Relaxed structures: CaNi2P2O8

In CaNi2P2O8, one Ca atom in 4 was replaced by Na, Sr or Ba. All runs used one cell of 52 atoms, in which the atoms and the lattice relaxed.

CaNi2P2O8 (R-3), spin-polarized, relaxed in r2SCAN+rVV10:
{"group": "R-3", "cell": {"a": 4.731, "c": 20.924}, "sites": [["Ca", "3a", 0, 0, 0], ["Ni", "6c", 0, 0, 0.171], ["O", "6c", 0, 0, 0.3453], ["O", "18f", 0.0137, 0.3647, 0.225], ["P", "6c", 0, 0, 0.4172]]}

Na substituting for Ca in CaNi2P2O8 (R-3), 1 in 4, spin-polarized, relaxed in r2SCAN:
{"group": "R3", "cell": {"a": 9.464, "c": 21.618}, "sites": [["Ca", "9b", 0.0013, 0.5042, 0.9993], ["Na", "3a", 0, 0, 0], ["Ni", "3a", 0, 0, 0.1673], ["Ni", "3a", 0, 0, 0.833], ["Ni", "9b", 0, 0.4995, 0.1705], ["Ni", "9b", 0.1664, 0.8329, 0.1627], ["O", "3a", 0, 0, 0.3504], ["O", "3a", 0, 0, 0.6494], ["O", "9b", 0.0072, 0.3261, 0.7756], ["O", "9b", 0.0074, 0.8281, 0.7801], ["O", "9b", 0.0077, 0.8484, 0.4438], ["O", "9b", 0.013, 0.514, 0.3506], ["O", "9b", 0.0146, 0.674, 0.8911], ["O", "9b", 0.015, 0.1778, 0.8895], ["O", "9b", 0.1592, 0.0076, 0.556], ["O", "9b", 0.1608, 0.4873, 0.8871], ["O", "9b", 0.1673, 0.3466, 0.9828], ["O", "9b", 0.1709, 0.6823, 0.7776], ["P", "3a", 0, 0, 0.4198], ["P", "3a", 0, 0, 0.58], ["P", "9b", 0.0028, 0.5027, 0.4199], ["P", "9b", 0.1666, 0.336, 0.9136]]}

Na substituting for Ca in CaNi2P2O8 (R-3), 1 in 4, spin-polarized, relaxed in PBEsol (doubtful):
{"group": "R3", "cell": {"a": 9.415, "c": 21.781}, "sites": [["Ca", "9b", 0.0003, 0.5013, 0], ["Na", "3a", 0, 0, 0], ["Ni", "3a", 0, 0, 0.1666], ["Ni", "3a", 0, 0, 0.8334], ["Ni", "9b", 0.0003, 0.4996, 0.1702], ["Ni", "9b", 0.1663, 0.8326, 0.1631], ["O", "3a", 0, 0, 0.3513], ["O", "3a", 0, 0, 0.6486], ["O", "9b", 0.0053, 0.8283, 0.7804], ["O", "9b", 0.0055, 0.3266, 0.7758], ["O", "9b", 0.0071, 0.8461, 0.4442], ["O", "9b", 0.0123, 0.6722, 0.8908], ["O", "9b", 0.0131, 0.1766, 0.8893], ["O", "9b", 0.0148, 0.5142, 0.3514], ["O", "9b", 0.1609, 0.0071, 0.5557], ["O", "9b", 0.1616, 0.4897, 0.8863], ["O", "9b", 0.1678, 0.3483, 0.982], ["O", "9b", 0.1699, 0.6798, 0.7775], ["P", "3a", 0, 0, 0.4206], ["P", "3a", 0, 0, 0.5793], ["P", "9b", 0.0033, 0.5031, 0.4205], ["P", "9b", 0.1669, 0.3366, 0.9128]]}

Na substituting for Ca in CaNi2P2O8 (R-3), 1 in 4, spin-polarized, relaxed in r2SCAN+rVV10:
{"group": "R3", "cell": {"a": 9.446, "c": 21.153}, "sites": [["Ca", "9b", 0.0004, 0.5023, 0.9995], ["Na", "3a", 0, 0, 0.9997], ["Ni", "3a", 0, 0, 0.1683], ["Ni", "3a", 0, 0, 0.8319], ["Ni", "9b", 0, 0.5004, 0.8291], ["Ni", "9b", 0.1662, 0.3334, 0.5041], ["O", "3a", 0, 0, 0.3473], ["O", "3a", 0, 0, 0.6526], ["O", "9b", 0.0067, 0.3258, 0.775], ["O", "9b", 0.0069, 0.8269, 0.7782], ["O", "9b", 0.0084, 0.8486, 0.4428], ["O", "9b", 0.0104, 0.51, 0.3474], ["O", "9b", 0.0144, 0.6733, 0.8917], ["O", "9b", 0.0153, 0.1769, 0.8902], ["O", "9b", 0.1599, 0.0084, 0.5572], ["O", "9b", 0.16, 0.4869, 0.8888], ["O", "9b", 0.1682, 0.3443, 0.9859], ["O", "9b", 0.1719, 0.6823, 0.7767], ["P", "3a", 0, 0, 0.4182], ["P", "3a", 0, 0, 0.5818], ["P", "9b", 0.0017, 0.5016, 0.4181], ["P", "9b", 0.1666, 0.3351, 0.9152]]}

Sr substituting for Ca in CaNi2P2O8 (R-3), 1 in 4, spin-polarized, relaxed in r2SCAN:
{"group": "R3", "cell": {"a": 9.493, "c": 21.483}, "sites": [["Ca", "9b", 0.1664, 0.3334, 0.3333], ["Ni", "3a", 0, 0, 0.1694], ["Ni", "3a", 0, 0, 0.8306], ["Ni", "9b", 0.0005, 0.5001, 0.1706], ["Ni", "9b", 0.1667, 0.8329, 0.1627], ["O", "3a", 0, 0, 0.349], ["O", "3a", 0, 0, 0.6511], ["O", "9b", 0.0053, 0.5044, 0.3493], ["O", "9b", 0.0069, 0.8262, 0.7774], ["O", "9b", 0.0074, 0.3251, 0.776], ["O", "9b", 0.0079, 0.8489, 0.4429], ["O", "9b", 0.0156, 0.6741, 0.8907], ["O", "9b", 0.0163, 0.1764, 0.8904], ["O", "9b", 0.159, 0.0079, 0.5571], ["O", "9b", 0.1595, 0.4859, 0.8893], ["O", "9b", 0.1675, 0.3386, 0.984], ["O", "9b", 0.1732, 0.6829, 0.7762], ["P", "3a", 0, 0, 0.419], ["P", "3a", 0, 0, 0.581], ["P", "9b", 0.0025, 0.5017, 0.4194], ["P", "9b", 0.1675, 0.3358, 0.9139], ["Sr", "3a", 0, 0, 0]]}

Sr substituting for Ca in CaNi2P2O8 (R-3), 1 in 4, spin-polarized, relaxed in PBEsol:
{"group": "R3", "cell": {"a": 9.44, "c": 21.518}, "sites": [["Ca", "9b", 0.1664, 0.3333, 0.3333], ["Ni", "3a", 0, 0, 0.1689], ["Ni", "3a", 0, 0, 0.8311], ["Ni", "9b", 0.0006, 0.5001, 0.1702], ["Ni", "9b", 0.1667, 0.8328, 0.1631], ["O", "3a", 0, 0, 0.3489], ["O", "3a", 0, 0, 0.6511], ["O", "9b", 0.0052, 0.8267, 0.7774], ["O", "9b", 0.0054, 0.5043, 0.3492], ["O", "9b", 0.0056, 0.3257, 0.7759], ["O", "9b", 0.0075, 0.8467, 0.4429], ["O", "9b", 0.0133, 0.6723, 0.8907], ["O", "9b", 0.014, 0.1746, 0.8905], ["O", "9b", 0.1601, 0.4882, 0.8893], ["O", "9b", 0.1608, 0.0075, 0.5571], ["O", "9b", 0.1677, 0.3387, 0.9841], ["O", "9b", 0.1727, 0.6806, 0.7761], ["P", "3a", 0, 0, 0.4193], ["P", "3a", 0, 0, 0.5807], ["P", "9b", 0.0025, 0.5016, 0.4197], ["P", "9b", 0.1676, 0.3358, 0.9136], ["Sr", "3a", 0, 0, 0]]}

Sr substituting for Ca in CaNi2P2O8 (R-3), 1 in 4, spin-polarized, relaxed in r2SCAN+rVV10:
{"group": "R3", "cell": {"a": 9.472, "c": 21.154}, "sites": [["Ca", "9b", 0.1664, 0.3334, 0.3334], ["Ni", "3a", 0, 0, 0.1699], ["Ni", "3a", 0, 0, 0.8301], ["Ni", "9b", 0.0006, 0.5001, 0.1709], ["Ni", "9b", 0.1668, 0.8329, 0.1624], ["O", "3a", 0, 0, 0.3467], ["O", "3a", 0, 0, 0.6533], ["O", "9b", 0.0047, 0.5041, 0.3471], ["O", "9b", 0.0062, 0.8255, 0.7765], ["O", "9b", 0.0069, 0.3246, 0.7752], ["O", "9b", 0.0085, 0.8489, 0.4421], ["O", "9b", 0.0156, 0.6735, 0.8914], ["O", "9b", 0.0164, 0.176, 0.8909], ["O", "9b", 0.1589, 0.486, 0.8902], ["O", "9b", 0.1596, 0.0085, 0.5579], ["O", "9b", 0.1672, 0.338, 0.9862], ["O", "9b", 0.1737, 0.683, 0.7757], ["P", "3a", 0, 0, 0.4178], ["P", "3a", 0, 0, 0.5822], ["P", "9b", 0.0024, 0.5016, 0.4183], ["P", "9b", 0.1675, 0.3357, 0.9151], ["Sr", "3a", 0, 0, 0]]}

Ba substituting for Ca in CaNi2P2O8 (R-3), 1 in 4, spin-polarized, relaxed in r2SCAN:
{"group": "R3", "cell": {"a": 9.5, "c": 21.963}, "sites": [["Ba", "3a", 0, 0, 0], ["Ca", "9b", 0.1661, 0.3334, 0.3333], ["Ni", "3a", 0, 0, 0.1673], ["Ni", "3a", 0, 0, 0.8327], ["Ni", "9b", 0.0013, 0.5002, 0.1705], ["Ni", "9b", 0.1669, 0.8322, 0.1629], ["O", "3a", 0, 0, 0.352], ["O", "3a", 0, 0, 0.648], ["O", "9b", 0.0064, 0.8278, 0.7803], ["O", "9b", 0.0075, 0.3252, 0.7762], ["O", "9b", 0.0075, 0.8488, 0.444], ["O", "9b", 0.0133, 0.5123, 0.3527], ["O", "9b", 0.0156, 0.6741, 0.8905], ["O", "9b", 0.0167, 0.1796, 0.8894], ["O", "9b", 0.1587, 0.0075, 0.556], ["O", "9b", 0.1612, 0.4881, 0.8864], ["O", "9b", 0.1673, 0.3466, 0.9806], ["O", "9b", 0.1704, 0.6833, 0.7772], ["P", "3a", 0, 0, 0.4206], ["P", "3a", 0, 0, 0.5795], ["P", "9b", 0.006, 0.5043, 0.4214], ["P", "9b", 0.1684, 0.3394, 0.9119]]}

Ba substituting for Ca in CaNi2P2O8 (R-3), 1 in 4, spin-polarized, relaxed in PBEsol:
{"group": "R3", "cell": {"a": 9.448, "c": 21.965}, "sites": [["Ba", "3a", 0, 0, 0], ["Ca", "9b", 0.1664, 0.3334, 0.3334], ["Ni", "3a", 0, 0, 0.167], ["Ni", "3a", 0, 0, 0.833], ["Ni", "9b", 0.0015, 0.5002, 0.1702], ["Ni", "9b", 0.1668, 0.832, 0.1632], ["O", "3a", 0, 0, 0.3518], ["O", "3a", 0, 0, 0.6483], ["O", "9b", 0.0047, 0.8282, 0.7802], ["O", "9b", 0.0056, 0.3257, 0.7762], ["O", "9b", 0.0072, 0.8466, 0.4439], ["O", "9b", 0.0132, 0.6723, 0.8904], ["O", "9b", 0.0133, 0.5116, 0.3525], ["O", "9b", 0.0145, 0.1777, 0.8897], ["O", "9b", 0.1606, 0.0072, 0.5561], ["O", "9b", 0.1616, 0.4902, 0.8865], ["O", "9b", 0.1683, 0.3466, 0.9809], ["O", "9b", 0.1702, 0.6812, 0.777], ["P", "3a", 0, 0, 0.4207], ["P", "3a", 0, 0, 0.5793], ["P", "9b", 0.0059, 0.504, 0.4216], ["P", "9b", 0.1686, 0.3392, 0.9117]]}

Ba substituting for Ca in CaNi2P2O8 (R-3), 1 in 4, spin-polarized, relaxed in r2SCAN+rVV10:
{"group": "R3", "cell": {"a": 9.483, "c": 21.573}, "sites": [["Ba", "3a", 0, 0, 0], ["Ca", "9b", 0.166, 0.3337, 0.3334], ["Ni", "3a", 0, 0, 0.168], ["Ni", "3a", 0, 0, 0.832], ["Ni", "9b", 0.0015, 0.5003, 0.1707], ["Ni", "9b", 0.167, 0.8322, 0.1627], ["O", "3a", 0, 0, 0.3494], ["O", "3a", 0, 0, 0.6507], ["O", "9b", 0.0054, 0.8271, 0.779], ["O", "9b", 0.0069, 0.3247, 0.7754], ["O", "9b", 0.0079, 0.8488, 0.443], ["O", "9b", 0.0121, 0.5112, 0.3503], ["O", "9b", 0.0155, 0.6736, 0.8913], ["O", "9b", 0.017, 0.1795, 0.8897], ["O", "9b", 0.1592, 0.0079, 0.5571], ["O", "9b", 0.1605, 0.4883, 0.8876], ["O", "9b", 0.1671, 0.3453, 0.983], ["O", "9b", 0.1708, 0.6836, 0.7769], ["P", "3a", 0, 0, 0.4191], ["P", "3a", 0, 0, 0.581], ["P", "9b", 0.0059, 0.5042, 0.4201], ["P", "9b", 0.1684, 0.3392, 0.9132]]}
